Relaxed structures from a DFT study of interstitial B in C (Fd-3m)

They can include metastable forms and reference structures, such as a clean host or a free molecule. Learned potentials proposed many of the starting structures, and made any amorphous part.

A periodic cell (BC128, charge +3), relaxed in r2SCAN:
129
Lattice="7.1195 -7.1195 0 7.1195 0 7.1195 0 -7.1195 7.1195" pbc="T T T"
C 4.876 -3.995 1.346
C 3.114 -2.228 1.337
C 1.349 -0.468 1.349
C 6.639 -5.829 1.376
C 7.558 -8.468 2.229
C 3.994 -4.901 2.227
C 2.222 -3.12 2.221
C 5.751 -6.708 2.253
C 6.676 -7.576 3.123
C 4.885 -5.785 3.122
C 8.468 -5.803 3.133
C 3.114 -4.005 3.112
C 6.661 -3.996 3.132
C 1.339 -2.229 3.112
C 4.892 -2.225 3.116
C 3.12 -0.452 3.118
C 7.558 -10.232 3.993
C 5.774 -8.457 4.003
C 9.343 -8.458 4.003
C 4 -6.682 4.004
C 7.559 -6.683 4.014
C 2.226 -4.9 3.993
C 5.778 -4.902 4.012
C 4.004 -3.119 4.003
C 6.676 -9.339 4.885
C 4.893 -7.566 4.895
C 8.459 -7.567 4.894
C 3.12 -5.783 4.887
C 6.674 -5.788 4.899
C 10.233 -5.792 4.894
C 1.349 -3.993 4.873
C 4.896 -4.005 4.894
C 8.452 -4.009 4.898
C 3.12 -2.224 4.888
C 6.671 -2.228 4.894
C 4.893 -0.451 4.89
C 7.561 -12.011 5.706
C 5.75 -10.207 5.753
C 9.348 -10.232 5.777
C 3.999 -8.456 5.779
C 11.123 -8.457 5.783
C 7.559 -8.448 5.778
C 2.248 -6.703 5.757
C 5.782 -6.677 5.784
C 9.341 -6.676 5.785
C 4.012 -4.901 5.779
C 7.561 -4.899 5.787
C 5.785 -3.12 5.784
C 6.636 -11.086 6.632
C 1.369 -5.817 6.642
C 4.884 -9.338 6.675
C 8.468 -9.328 6.657
C 3.119 -7.573 6.677
C 6.674 -7.562 6.673
C 10.234 -7.567 6.669
C 4.899 -5.787 6.674
C 8.453 -5.787 6.674
C 11.995 -5.8 6.66
C 3.134 -3.994 6.659
C 6.675 -4.009 6.674
C 10.227 -4.009 6.674
C 4.896 -2.229 6.67
C 8.453 -2.233 6.674
C 6.661 -0.466 6.662
C 7.562 -13.873 7.571
C 5.707 -12.016 7.561
B 7.555 -12.015 7.562
C 9.42 -12.017 7.563
C 3.993 -10.233 7.56
C 7.561 -10.161 7.556
C 11.131 -10.233 7.565
C 2.226 -8.466 7.561
C 12.898 -8.466 7.567
C 5.778 -8.449 7.559
C 9.345 -8.448 7.564
C 4.011 -6.681 7.561
C 7.561 -6.674 7.562
C 11.113 -6.681 7.566
C 5.785 -4.898 7.563
C 9.338 -4.898 7.563
C 7.561 -3.121 7.563
C 10.239 -9.342 8.448
C 8.489 -11.097 8.484
C 6.662 -9.329 8.464
C 4.896 -7.567 8.456
C 8.452 -7.563 8.452
C 12.004 -7.576 8.45
C 3.134 -5.802 8.467
C 6.675 -5.787 8.452
C 10.228 -5.787 8.452
C 4.899 -4.008 8.452
C 8.453 -4.008 8.452
C 6.674 -2.234 8.453
C 9.348 -13.803 9.349
C 11.131 -12.015 9.347
C 5.779 -10.234 9.346
C 12.901 -10.237 9.343
C 4.004 -8.458 9.342
C 11.118 -8.459 9.347
C 7.564 -8.449 9.345
C 5.785 -6.676 9.341
C 9.34 -6.677 9.342
C 7.562 -4.897 9.339
C 7.56 -12.025 9.42
C 9.366 -10.212 9.369
C 10.239 -11.132 10.239
C 8.449 -9.341 10.239
C 12.012 -9.349 10.232
C 6.672 -7.567 10.232
C 10.23 -7.566 10.231
C 4.896 -5.791 10.232
C 8.452 -5.787 10.227
C 6.674 -4.008 10.227
C 11.124 -13.797 11.123
C 9.345 -12.016 11.132
C 12.897 -12.013 11.113
C 7.564 -10.234 11.132
C 11.118 -10.233 11.122
C 5.784 -8.457 11.122
C 9.344 -8.458 11.123
C 7.564 -6.681 11.114
C 12.003 -11.129 12.003
C 10.229 -9.348 12.014
C 8.45 -7.573 12.006
C 6.661 -5.799 11.994
C 12.899 -13.8 12.899
C 11.112 -12.014 12.899
C 9.34 -10.239 12.904
C 7.565 -8.465 12.9

A periodic cell (BC128, charge +1), relaxed in r2SCAN:
129
Lattice="7.1195 -7.1195 0 7.1195 0 7.1195 0 -7.1195 7.1195" pbc="T T T"
B 0.427 -0.239 0.427
C 4.885 -3.97 1.341
C 3.146 -2.251 1.343
C 6.647 -5.592 1.4
C 1.437 -0.599 1.431
C 5.811 -6.655 2.215
C 4.011 -4.886 2.23
C 2.235 -3.126 2.235
C 7.573 -8.512 2.275
C 6.693 -7.557 3.116
C 4.906 -5.776 3.117
C 8.458 -5.771 3.12
C 3.125 -4.004 3.124
C 6.683 -3.966 3.143
C 1.346 -2.249 3.144
C 4.899 -2.213 3.119
C 3.126 -0.434 3.125
C 7.566 -10.228 4.013
C 5.789 -8.44 4.006
C 9.35 -8.448 4.012
C 4.01 -6.663 4.013
C 7.572 -6.664 4.008
C 2.229 -4.886 4.012
C 5.792 -4.886 4.01
C 4.01 -3.108 4.01
C 6.681 -9.324 4.896
C 4.9 -7.553 4.9
C 8.464 -7.553 4.898
C 3.116 -5.775 4.908
C 6.681 -5.779 4.899
C 10.245 -5.78 4.899
C 1.345 -3.972 4.885
C 4.898 -4.007 4.896
C 8.463 -4.007 4.895
C 6.679 -2.257 4.87
C 3.122 -2.213 4.898
C 4.894 -0.437 4.891
C 7.557 -11.933 5.753
C 5.781 -10.2 5.782
C 9.353 -10.21 5.788
C 11.125 -8.451 5.787
C 4.004 -8.44 5.79
C 7.57 -8.436 5.787
C 2.212 -6.661 5.813
C 5.788 -6.665 5.789
C 9.353 -6.666 5.789
C 4.01 -4.886 5.794
C 7.571 -4.894 5.787
C 5.783 -3.13 5.783
C 1.398 -5.6 6.65
C 6.574 -0.632 6.565
C 6.668 -11.064 6.668
C 4.896 -9.324 6.679
C 8.465 -9.319 6.678
C 3.118 -7.558 6.694
C 6.68 -7.552 6.679
C 10.245 -7.555 6.678
C 4.9 -5.78 6.681
C 8.462 -5.781 6.679
C 12.028 -5.778 6.686
C 3.143 -3.968 6.681
C 6.678 -4.014 6.678
C 10.247 -4.006 6.679
C 4.873 -2.255 6.678
C 8.47 -2.263 6.669
C 7.578 -13.16 7.585
C 5.752 -11.931 7.561
C 9.4 -11.923 7.581
C 4.013 -10.229 7.569
C 7.572 -10.195 7.571
C 11.128 -10.229 7.571
C 2.277 -8.515 7.576
C 12.855 -8.524 7.56
C 5.787 -8.437 7.57
C 9.354 -8.436 7.572
C 4.008 -6.665 7.574
C 7.57 -6.666 7.57
C 11.134 -6.666 7.569
C 5.787 -4.894 7.573
C 9.354 -4.896 7.569
C 7.569 -3.134 7.571
C 12.029 -7.557 8.447
C 8.478 -11.061 8.478
C 6.68 -9.319 8.463
C 10.249 -9.323 8.461
C 4.9 -7.554 8.463
C 8.463 -7.551 8.462
C 3.122 -5.77 8.457
C 6.68 -5.781 8.462
C 10.245 -5.779 8.462
C 4.896 -4.006 8.463
C 8.465 -4.014 8.463
C 6.669 -2.261 8.469
C 4.011 -8.449 9.35
C 9.352 -13.795 9.351
C 11.127 -12.008 9.356
C 7.578 -11.922 9.402
C 5.788 -10.21 9.354
C 9.361 -10.195 9.361
C 12.903 -10.246 9.358
C 7.571 -8.437 9.354
C 11.136 -8.439 9.352
C 5.788 -6.666 9.353
C 9.353 -6.666 9.353
C 7.569 -4.895 9.354
C 10.242 -11.11 10.242
C 8.463 -9.324 10.248
C 12.023 -9.336 10.24
C 6.679 -7.555 10.242
C 10.245 -7.551 10.244
C 4.9 -5.779 10.244
C 8.463 -5.779 10.243
C 6.68 -4.008 10.246
C 11.129 -13.792 11.13
C 9.354 -12.009 11.128
C 12.907 -12.01 11.136
C 7.569 -10.229 11.128
C 11.13 -10.224 11.131
C 5.788 -8.452 11.124
C 9.351 -8.439 11.137
C 7.569 -6.666 11.133
C 12.021 -11.112 12.021
C 10.24 -9.337 12.022
C 8.447 -7.56 12.027
C 6.686 -5.778 12.026
C 12.906 -13.807 12.905
C 11.135 -12.011 12.909
C 9.356 -10.248 12.903
C 7.557 -8.529 12.852

A periodic cell (BC128, charge -1), relaxed in r2SCAN:
129
Lattice="7.1195 -7.1195 0 7.1195 0 7.1195 0 -7.1195 7.1195" pbc="T T T"
C 4.862 -4.001 1.34
C 3.11 -2.216 1.339
C 1.367 -0.424 1.349
C 6.592 -5.772 1.389
C 7.58 -8.437 2.23
C 5.741 -6.681 2.241
C 3.984 -4.901 2.233
C 2.22 -3.11 2.229
C 6.666 -7.564 3.117
C 4.869 -5.797 3.129
C 8.438 -5.778 3.126
C 3.104 -4.006 3.118
C 1.332 -2.22 3.12
C 4.881 -2.226 3.125
C 3.12 -0.437 3.132
C 6.623 -4.007 3.169
C 7.565 -10.229 4.003
C 5.777 -8.457 4.008
C 9.346 -8.462 4.015
C 3.988 -6.684 4.008
C 7.563 -6.686 4.011
C 2.217 -4.899 4.003
C 5.773 -4.901 4.015
C 4.002 -3.125 4.009
C 6.664 -9.352 4.898
C 4.89 -7.566 4.901
C 8.453 -7.582 4.905
C 3.122 -5.782 4.888
C 6.681 -5.795 4.899
C 10.226 -5.793 4.904
C 1.312 -4.011 4.883
C 4.929 -4.017 4.872
C 8.453 -4.007 4.904
C 3.11 -2.248 4.907
C 6.681 -2.226 4.9
C 4.88 -0.453 4.902
C 7.452 -11.998 5.692
C 4.094 -4.904 5.72
C 9.354 -10.291 5.809
C 5.745 -10.227 5.784
C 7.566 -8.484 5.794
C 11.118 -8.472 5.794
C 3.985 -8.435 5.795
C 5.806 -6.692 5.788
C 9.339 -6.69 5.793
C 2.197 -6.626 5.79
C 7.568 -4.902 5.791
C 5.798 -3.118 5.783
C 1.151 -5.735 6.511
C 3.299 -4.039 6.6
C 6.606 -11.12 6.66
C 8.45 -9.394 6.7
C 4.871 -9.335 6.681
C 6.684 -7.587 6.681
C 10.224 -7.587 6.682
C 3.101 -7.528 6.702
C 4.946 -5.802 6.668
C 8.455 -5.796 6.681
C 11.991 -5.794 6.68
C 6.69 -4.004 6.679
C 10.223 -4.005 6.681
C 4.916 -2.225 6.681
C 8.453 -2.209 6.682
C 6.636 -0.462 6.657
B 7.511 -13.787 7.583
C 8.671 -12.078 7.583
C 5.737 -12.015 7.581
C 3.983 -10.228 7.574
C 7.477 -10.228 7.585
C 11.181 -10.236 7.55
C 5.778 -8.463 7.576
C 9.335 -8.489 7.57
C 12.899 -8.455 7.559
C 2.224 -8.436 7.582
C 4.074 -6.701 7.596
C 7.569 -6.691 7.57
C 11.107 -6.69 7.57
C 2.829 -4.948 7.569
C 5.814 -4.901 7.57
C 9.337 -4.9 7.571
C 7.571 -3.106 7.57
C 10.219 -9.397 8.439
C 8.218 -11.148 8.546
C 6.636 -9.341 8.464
C 4.925 -7.586 8.466
C 8.453 -7.587 8.459
C 11.995 -7.583 8.459
C 6.69 -5.795 8.462
C 10.223 -5.796 8.46
C 4.944 -4.003 8.474
C 8.455 -4.003 8.46
C 6.688 -2.209 8.457
C 3.324 -5.797 8.566
C 9.306 -10.295 9.329
C 12.926 -10.226 9.349
C 7.555 -8.471 9.349
C 11.105 -8.484 9.342
C 9.335 -6.69 9.347
C 7.568 -4.898 9.349
C 9.374 -13.771 9.354
C 7.433 -12.011 9.436
C 11.219 -12.02 9.423
C 5.751 -10.237 9.362
C 4.003 -8.453 9.355
C 5.802 -6.684 9.36
C 10.235 -11.145 10.242
C 8.444 -9.369 10.237
C 12.011 -9.352 10.236
C 6.679 -7.577 10.241
C 10.224 -7.583 10.235
C 8.451 -5.793 10.236
C 6.68 -4.004 10.239
C 4.932 -5.786 10.274
C 11.126 -13.8 11.14
C 9.335 -12.022 11.134
C 12.895 -12.019 11.126
C 7.547 -10.242 11.14
C 11.107 -10.233 11.128
C 5.777 -8.46 11.133
C 9.328 -8.461 11.126
C 7.55 -6.676 11.123
C 11.993 -11.126 12.014
C 10.222 -9.338 12.022
C 8.447 -7.557 12.017
C 6.622 -5.781 11.979
C 12.876 -13.806 12.899
C 11.107 -12.019 12.911
C 9.334 -10.228 12.914
C 7.55 -8.448 12.907

A periodic cell (BC128, charge -3), relaxed in r2SCAN:
129
Lattice="7.1195 -7.1195 0 7.1195 0 7.1195 0 -7.1195 7.1195" pbc="T T T"
C 6.675 -5.784 1.334
C 4.905 -4.002 1.339
C 3.148 -2.224 1.34
C 1.432 -0.449 1.399
C 7.581 -8.426 2.21
C 5.777 -6.669 2.221
C 4.004 -4.887 2.232
C 2.228 -3.102 2.228
C 6.68 -7.553 3.107
C 4.906 -5.78 3.118
C 8.462 -5.782 3.113
C 3.116 -3.997 3.122
C 6.695 -3.998 3.121
C 1.324 -2.217 3.113
C 4.911 -2.214 3.136
C 3.126 -0.431 3.13
C 7.565 -10.229 4.01
C 5.792 -8.446 4.002
C 9.335 -8.449 4.005
C 4.021 -6.663 4.005
C 7.564 -6.667 4
C 2.228 -4.891 4.016
C 5.791 -4.881 4.009
C 4.005 -3.103 4.016
C 6.676 -9.342 4.897
C 4.91 -7.557 4.896
C 8.448 -7.556 4.896
C 3.148 -5.778 4.895
C 6.683 -5.772 4.896
C 10.22 -5.772 4.896
C 1.325 -4.008 4.902
C 4.911 -3.983 4.905
C 8.472 -4.001 4.897
C 3.095 -2.222 4.898
C 6.719 -2.213 4.904
C 4.832 -0.425 4.872
C 7.581 -12.03 5.812
C 5.792 -10.236 5.793
C 9.335 -10.234 5.79
C 11.081 -8.456 5.782
C 4.024 -8.449 5.789
C 7.561 -8.45 5.79
C 2.276 -6.657 5.778
C 5.793 -6.663 5.789
C 9.329 -6.665 5.788
C 4.021 -4.878 5.791
C 7.565 -4.878 5.788
C 5.792 -3.083 5.803
C 8.542 -2.272 6.646
C 6.68 -11.132 6.685
C 4.909 -9.343 6.681
C 8.448 -9.344 6.683
C 3.145 -7.557 6.682
C 6.679 -7.557 6.682
C 10.205 -7.555 6.684
C 4.909 -5.771 6.683
C 8.448 -5.771 6.68
C 1.431 -5.724 6.67
C 11.928 -5.737 6.67
C 3.126 -3.989 6.69
C 6.679 -3.98 6.679
C 10.242 -3.999 6.675
C 4.833 -2.243 6.695
C 13.209 -7.437 6.802
C 7.566 -3.076 7.543
B 7.737 -13.773 7.59
C 5.777 -12.017 7.569
C 9.383 -11.983 7.556
C 4.021 -10.234 7.575
C 7.563 -10.24 7.571
C 11.101 -10.238 7.563
C 2.276 -8.46 7.583
C 9.328 -8.45 7.573
C 12.698 -8.453 7.615
C 5.793 -8.45 7.575
C 4.022 -6.666 7.573
C 7.562 -6.664 7.574
C 11.067 -6.657 7.581
C 5.792 -4.875 7.571
C 9.332 -4.877 7.573
C 6.664 -2.162 8.41
C 8.462 -11.125 8.456
C 6.682 -9.342 8.466
C 10.22 -9.343 8.466
C 4.909 -7.556 8.467
C 8.447 -7.557 8.467
C 11.924 -7.568 8.504
C 3.136 -5.774 8.465
C 6.676 -5.772 8.466
C 10.208 -5.77 8.468
C 4.897 -3.99 8.46
C 8.446 -3.981 8.457
C 7.556 -12.008 9.348
C 9.338 -10.235 9.346
C 12.908 -10.216 9.34
C 9.385 -13.801 9.377
C 11.137 -12.008 9.351
C 5.791 -10.23 9.357
C 7.565 -8.45 9.359
C 4.021 -8.448 9.36
C 11.085 -8.441 9.376
C 5.792 -6.668 9.362
C 9.332 -6.665 9.361
C 7.561 -4.882 9.355
C 10.241 -11.121 10.237
C 8.471 -9.341 10.238
C 12.015 -9.334 10.235
C 10.242 -7.562 10.239
C 4.898 -5.778 10.249
C 6.668 -3.995 10.242
C 6.679 -7.559 10.257
C 8.445 -5.781 10.257
C 11.1 -13.794 11.119
C 9.338 -12.012 11.122
C 12.907 -12.016 11.142
C 7.569 -10.227 11.132
C 11.14 -10.23 11.127
C 9.399 -8.449 11.094
C 5.792 -8.435 11.154
C 7.566 -6.694 11.163
C 12.015 -11.122 12.023
C 10.265 -9.347 12.011
C 8.545 -7.593 11.964
C 6.664 -5.829 12.075
C 7.78 -8.552 12.8
C 12.699 -13.749 12.9
C 11.087 -11.984 12.918
C 9.396 -10.263 12.91
C 7.357 -7.642 13.716

A periodic cell (BC128, charge -2, atomic moments summing to 0.6 μB), relaxed in r2SCAN:
129
Lattice="7.1195 -7.1195 0 7.1195 0 7.1195 0 -7.1195 7.1195" pbc="T T T"
C 4.861 -4.001 1.342
C 3.109 -2.223 1.339
C 1.357 -0.438 1.343
C 6.587 -5.777 1.38
C 7.578 -8.445 2.231
C 5.739 -6.678 2.243
C 3.982 -4.899 2.237
C 2.22 -3.112 2.235
C 6.666 -7.565 3.115
C 4.867 -5.795 3.135
C 8.448 -5.773 3.102
C 3.103 -4.008 3.127
C 1.331 -2.225 3.128
C 4.88 -2.227 3.124
C 3.118 -0.436 3.12
C 6.628 -4.011 3.155
C 7.568 -10.236 4.02
C 5.777 -8.457 4.009
C 9.35 -8.463 4.014
C 3.984 -6.675 4.026
C 7.566 -6.679 3.997
C 2.216 -4.898 4.018
C 5.774 -4.897 4.016
C 4.003 -3.123 4.014
C 6.663 -9.35 4.902
C 4.889 -7.568 4.904
C 8.455 -7.576 4.895
C 3.112 -5.772 4.918
C 6.685 -5.793 4.893
C 10.225 -5.794 4.894
C 1.32 -4.019 4.91
C 4.93 -4.013 4.88
C 8.453 -4.007 4.894
C 3.11 -2.248 4.916
C 6.682 -2.229 4.898
C 4.879 -0.453 4.899
C 7.461 -12.018 5.727
C 4.083 -4.888 5.745
C 9.361 -10.283 5.828
C 5.743 -10.233 5.781
C 7.568 -8.473 5.79
C 11.122 -8.468 5.794
C 3.982 -8.442 5.794
C 5.806 -6.687 5.785
C 9.34 -6.688 5.788
C 2.19 -6.624 5.82
C 7.57 -4.9 5.785
C 5.804 -3.116 5.785
C 1.108 -5.798 6.577
C 3.315 -3.997 6.644
C 6.603 -11.117 6.665
C 8.444 -9.378 6.7
C 4.873 -9.338 6.678
C 6.684 -7.582 6.678
C 10.225 -7.583 6.681
C 3.107 -7.538 6.706
C 4.95 -5.802 6.673
C 8.456 -5.794 6.678
C 11.987 -5.796 6.679
C 6.693 -4.006 6.68
C 10.222 -4.006 6.678
C 4.927 -2.215 6.686
C 8.454 -2.217 6.681
C 6.619 -0.486 6.662
C 11.196 -10.208 7.549
B 7.474 -13.826 7.57
C 8.687 -12.051 7.575
C 5.733 -12.015 7.579
C 3.984 -10.231 7.572
C 7.459 -10.204 7.581
C 5.777 -8.46 7.575
C 9.335 -8.48 7.57
C 12.896 -8.461 7.558
C 2.223 -8.445 7.581
C 4.086 -6.721 7.595
C 7.571 -6.689 7.569
C 11.105 -6.689 7.571
C 2.857 -4.91 7.591
C 5.821 -4.901 7.571
C 9.337 -4.9 7.57
C 7.571 -3.109 7.571
C 10.227 -9.382 8.436
C 8.204 -11.108 8.501
C 6.628 -9.33 8.456
C 4.934 -7.595 8.462
C 8.452 -7.582 8.461
C 11.995 -7.581 8.46
C 3.332 -5.826 8.517
C 6.694 -5.794 8.463
C 10.222 -5.794 8.462
C 4.95 -4.001 8.471
C 8.456 -4.005 8.462
C 6.685 -2.216 8.46
C 9.377 -13.776 9.328
C 9.307 -10.29 9.304
C 7.553 -8.469 9.347
C 11.103 -8.474 9.346
C 7.443 -12.003 9.404
C 11.211 -12.04 9.401
C 5.751 -10.233 9.359
C 12.927 -10.232 9.355
C 4.004 -8.457 9.352
C 5.807 -6.687 9.357
C 9.335 -6.687 9.352
C 7.572 -4.899 9.355
C 10.228 -11.154 10.215
C 8.444 -9.365 10.23
C 12.009 -9.35 10.235
C 6.68 -7.576 10.241
C 10.222 -7.575 10.245
C 8.453 -5.793 10.245
C 6.685 -4.006 10.246
C 4.936 -5.789 10.268
C 11.127 -13.803 11.133
C 9.336 -12.021 11.12
C 12.897 -12.024 11.128
C 7.548 -10.241 11.13
C 11.104 -10.243 11.113
C 5.777 -8.461 11.131
C 9.326 -8.46 11.129
C 7.55 -6.678 11.13
C 11.99 -11.129 12.009
C 10.223 -9.345 12.014
C 8.444 -7.557 12.027
C 6.627 -5.782 11.991
C 12.872 -13.812 12.902
C 11.104 -12.021 12.906
C 9.335 -10.232 12.907
C 7.547 -8.456 12.91

A periodic cell (BC128, atomic moments summing to 0.7 μB), relaxed in r2SCAN:
129
Lattice="7.1195 -7.1195 0 7.1195 0 7.1195 0 -7.1195 7.1195" pbc="T T T"
C 4.864 -4.001 1.342
C 3.112 -2.225 1.342
C 6.591 -5.768 1.394
C 1.372 -0.44 1.36
C 7.58 -8.444 2.235
C 5.742 -6.68 2.248
C 3.985 -4.899 2.235
C 2.219 -3.113 2.233
C 6.668 -7.566 3.12
C 4.87 -5.792 3.133
C 8.445 -5.78 3.121
C 3.104 -4.007 3.123
C 1.331 -2.224 3.126
C 4.881 -2.227 3.128
C 3.125 -0.449 3.14
C 6.634 -4.002 3.159
C 7.561 -10.23 4.007
C 5.775 -8.456 4.008
C 9.344 -8.466 4.021
C 3.991 -6.681 4.012
C 7.562 -6.682 4.009
C 2.215 -4.897 4.008
C 5.773 -4.899 4.019
C 4.001 -3.126 4.015
C 6.662 -9.347 4.897
C 4.888 -7.568 4.902
C 8.452 -7.577 4.903
C 3.119 -5.779 4.894
C 6.681 -5.791 4.899
C 10.227 -5.794 4.902
C 1.311 -4.012 4.888
C 4.92 -4.013 4.887
C 8.454 -4.006 4.9
C 3.111 -2.246 4.913
C 6.682 -2.223 4.901
C 4.882 -0.455 4.903
C 7.442 -12.002 5.697
C 4.074 -4.902 5.749
C 9.342 -10.278 5.815
C 5.741 -10.226 5.776
C 7.563 -8.473 5.791
C 11.12 -8.468 5.797
C 3.983 -8.443 5.791
C 5.803 -6.69 5.785
C 9.338 -6.686 5.792
C 2.206 -6.643 5.78
C 7.568 -4.899 5.79
C 5.8 -3.115 5.788
C 1.163 -5.754 6.495
C 3.279 -4.001 6.647
C 6.599 -11.115 6.655
C 8.443 -9.375 6.695
C 4.87 -9.338 6.677
C 6.681 -7.581 6.68
C 10.226 -7.58 6.681
C 3.105 -7.543 6.699
C 4.942 -5.805 6.672
C 8.455 -5.792 6.68
C 11.992 -5.793 6.68
C 6.689 -4.005 6.681
C 10.223 -4.005 6.679
C 4.924 -2.214 6.683
C 8.455 -2.214 6.683
C 6.649 -0.452 6.651
B 7.514 -13.792 7.625
C 8.648 -12.109 7.555
C 5.737 -12.012 7.58
C 3.985 -10.232 7.573
C 7.465 -10.208 7.567
C 11.19 -10.214 7.565
C 5.778 -8.465 7.571
C 9.335 -8.477 7.569
C 2.228 -8.447 7.583
C 12.909 -8.446 7.566
C 4.086 -6.727 7.588
C 7.568 -6.687 7.569
C 11.107 -6.686 7.571
C 2.824 -4.968 7.596
C 5.811 -4.9 7.572
C 9.337 -4.898 7.57
C 7.57 -3.108 7.571
C 10.226 -9.378 8.442
C 8.225 -11.115 8.494
C 6.633 -9.335 8.46
C 4.931 -7.597 8.466
C 8.452 -7.58 8.459
C 11.999 -7.575 8.46
C 6.689 -5.795 8.462
C 10.223 -5.792 8.461
C 4.941 -4.002 8.476
C 8.455 -4.004 8.461
C 6.69 -2.21 8.461
C 3.32 -5.853 8.555
C 9.316 -10.286 9.317
C 7.556 -8.47 9.345
C 11.108 -8.473 9.344
C 9.336 -6.686 9.348
C 7.567 -4.897 9.35
C 9.377 -13.796 9.365
C 7.449 -12.012 9.418
C 11.208 -12.03 9.409
C 5.753 -10.235 9.361
C 12.925 -10.226 9.352
C 4.004 -8.46 9.356
C 5.802 -6.688 9.358
C 10.232 -11.149 10.23
C 8.444 -9.368 10.23
C 12.009 -9.349 10.235
C 6.68 -7.579 10.239
C 10.225 -7.577 10.237
C 8.451 -5.792 10.237
C 6.679 -4.004 10.239
C 4.928 -5.792 10.267
C 11.128 -13.803 11.142
C 9.337 -12.021 11.129
C 12.891 -12.018 11.12
C 7.55 -10.239 11.137
C 11.106 -10.236 11.12
C 5.779 -8.461 11.133
C 9.331 -8.463 11.121
C 7.55 -6.677 11.12
C 11.99 -11.127 12.009
C 10.222 -9.343 12.015
C 8.448 -7.564 12.011
C 6.619 -5.784 11.977
C 12.877 -13.803 12.899
C 11.106 -12.018 12.909
C 9.335 -10.23 12.911
C 7.556 -8.449 12.907

A periodic cell (BC128, charge +2, atomic moments summing to 0.7 μB), relaxed in r2SCAN:
129
Lattice="7.1195 -7.1195 0 7.1195 0 7.1195 0 -7.1195 7.1195" pbc="T T T"
C 6.681 -5.906 1.331
C 4.85 -3.993 1.349
C 3.112 -2.228 1.332
C 1.349 -0.47 1.331
C 7.566 -8.467 2.22
C 5.766 -6.701 2.24
C 3.987 -4.902 2.231
C 2.223 -3.121 2.22
C 6.68 -7.581 3.117
C 4.89 -5.787 3.116
C 8.478 -5.81 3.129
C 3.112 -4.008 3.114
C 1.339 -2.232 3.109
C 4.888 -2.221 3.12
C 3.12 -0.453 3.112
C 6.659 -3.993 3.157
C 7.566 -10.24 3.992
C 5.781 -8.462 3.999
C 9.346 -8.462 4
C 4.003 -6.683 4.001
C 7.562 -6.687 4.008
C 2.229 -4.903 3.993
C 5.774 -4.903 4.018
C 4.003 -3.12 4.003
C 6.68 -9.345 4.88
C 4.897 -7.571 4.89
C 8.461 -7.57 4.89
C 3.12 -5.792 4.886
C 6.676 -5.791 4.896
C 10.238 -5.794 4.891
C 1.348 -4.01 4.871
C 4.893 -4.009 4.896
C 8.456 -4.011 4.897
C 3.12 -2.229 4.889
C 6.675 -2.228 4.896
C 4.897 -0.451 4.89
C 7.583 -12.038 5.731
C 5.765 -10.221 5.76
C 9.352 -10.245 5.773
C 4.003 -8.46 5.777
C 7.562 -8.451 5.773
C 11.127 -8.461 5.781
C 2.235 -6.691 5.769
C 5.784 -6.681 5.78
C 9.344 -6.679 5.782
C 4.011 -4.904 5.777
C 7.564 -4.901 5.784
C 5.785 -3.121 5.783
C 6.681 -11.13 6.554
C 8.477 -9.331 6.65
C 4.89 -9.344 6.674
C 3.12 -7.574 6.669
C 6.676 -7.564 6.669
C 10.237 -7.57 6.667
C 1.351 -5.806 6.654
C 4.9 -5.791 6.67
C 8.456 -5.79 6.671
C 11.999 -5.809 6.652
C 3.135 -4.01 6.659
C 6.677 -4.011 6.671
C 10.23 -4.011 6.67
C 4.898 -2.232 6.67
C 8.457 -2.235 6.67
C 6.677 -0.47 6.659
C 7.583 -13.849 7.541
C 9.392 -12.04 7.541
C 5.672 -12.016 7.565
C 3.988 -10.23 7.559
C 11.131 -10.241 7.559
C 7.561 -10.126 7.559
C 2.23 -8.468 7.557
C 9.351 -8.452 7.561
C 12.905 -8.467 7.559
C 5.774 -8.442 7.558
C 4.011 -6.684 7.557
C 7.564 -6.677 7.56
C 11.117 -6.687 7.563
C 5.787 -4.901 7.559
C 9.342 -4.901 7.56
C 7.565 -3.123 7.56
B 7.118 -11.578 8.004
C 8.567 -11.136 8.446
C 10.244 -9.346 8.446
C 8.456 -7.565 8.449
C 12.011 -7.58 8.447
C 6.676 -5.789 8.449
C 4.901 -4.012 8.449
C 8.455 -4.011 8.45
C 6.678 -2.235 8.449
C 6.658 -9.303 8.467
C 4.893 -7.564 8.451
C 3.135 -5.802 8.451
C 10.23 -5.791 8.45
C 9.352 -13.808 9.335
C 11.132 -12.021 9.339
C 12.906 -10.242 9.338
C 4.003 -8.457 9.34
C 11.124 -8.462 9.341
C 7.565 -8.443 9.349
C 5.786 -6.678 9.339
C 9.343 -6.68 9.339
C 7.565 -4.901 9.337
C 5.771 -10.225 9.354
C 9.362 -10.223 9.357
C 7.564 -12.02 9.454
C 10.244 -11.134 10.234
C 12.017 -9.353 10.227
C 8.451 -9.345 10.235
C 6.675 -7.566 10.233
C 10.235 -7.571 10.228
C 4.898 -5.791 10.228
C 8.456 -5.791 10.226
C 6.678 -4.012 10.225
C 11.126 -13.8 11.119
C 9.351 -12.018 11.129
C 12.905 -12.021 11.113
C 7.565 -10.231 11.137
C 11.124 -10.239 11.118
C 5.784 -8.457 11.123
C 9.346 -8.46 11.12
C 7.567 -6.685 11.113
C 12.011 -11.133 12
C 10.236 -9.352 12.009
C 8.457 -7.574 12.006
C 6.677 -5.801 11.99
C 12.911 -13.805 12.894
C 11.117 -12.017 12.894
C 9.344 -10.241 12.9
C 7.568 -8.467 12.895
